Relaxed structures: CoAg

Films of CoAg with (10-10) faces were cut to different thicknesses. Each has the bulk's composition, and bare surfaces. Indices refer to the conventional cell of the ordered crystal (R-3m). On the cubic axes of the simpler crystal in which Co and Ag aren't told apart, (10-10) is of the type {211}. The in-plane lattice was held at the bulk's, and all atoms relaxed.

The (10-10) surface of CoAg (R-3m), 3.9 Å film, spin-polarized, relaxed in PBEsol (VASP):
10
Lattice="2.6702 0 0 0 13.3209 0 0 0 16.0835" pbc="T T F"
Ag 1.335 2.252 6.757
Ag 0 11.445 6.775
Co 1.335 9.182 7.093
Co 0 4.487 7.272
Co 1.335 0 8.042
Ag 1.335 6.66 8.042
Co 0 8.833 8.812
Co 1.335 4.139 8.99
Ag 0 1.876 9.309
Ag 1.335 11.069 9.327

The (10-10) surface of CoAg (R-3m), 4.6 Å film, spin-polarized, relaxed in PBEsol (VASP):
12
Lattice="2.6702 0 0 0 13.3209 0 0 0 16.8544" pbc="T T F"
Co 1.335 9.293 6.831
Ag 1.335 2.243 6.882
Ag 0 11.522 7.193
Ag 1.335 6.676 7.379
Co 0 4.408 7.532
Co 1.335 0.144 8.357
Co 0 8.736 8.498
Co 1.335 4.473 9.322
Ag 0 2.204 9.475
Ag 1.335 10.68 9.661
Ag 0 6.637 9.972
Co 0 12.909 10.023

The (10-10) surface of CoAg (R-3m), 5.4 Å film, spin-polarized, relaxed in PBEsol (VASP):
14
Lattice="2.6702 0 0 0 13.3209 0 0 0 17.6253" pbc="T T F"
Ag 1.335 2.362 6.402
Co 1.335 9.137 6.983
Ag 0 11.343 7.287
Co 0 4.467 7.473
Ag 1.335 6.695 7.759
Co 1.335 0.043 8.266
Ag 0 2.22 8.813
Co 0 8.881 8.813
Co 1.335 4.397 9.359
Ag 1.335 11.066 9.866
Co 0 13.294 10.152
Ag 0 6.419 10.338
Co 1.335 8.624 10.643
Ag 1.335 2.078 11.224

The (10-10) surface of CoAg (R-3m), 6.2 Å film, spin-polarized, relaxed in PBEsol (VASP):
16
Lattice="2.6702 0 0 0 13.3209 0 0 0 18.3962" pbc="T T F"
Ag 1.335 2.257 6.628
Ag 0 11.647 6.837
Co 1.335 9.328 7.208
Co 0 4.428 7.524
Ag 1.335 6.712 7.747
Co 1.335 0.169 8.267
Co 0 8.686 8.964
Ag 0 2.294 9.115
Ag 1.335 11.027 9.281
Co 1.335 4.635 9.432
Co 0 13.152 10.129
Ag 0 6.609 10.65
Co 1.335 8.893 10.872
Co 0 3.993 11.188
Ag 1.335 1.674 11.559
Ag 0 11.064 11.768
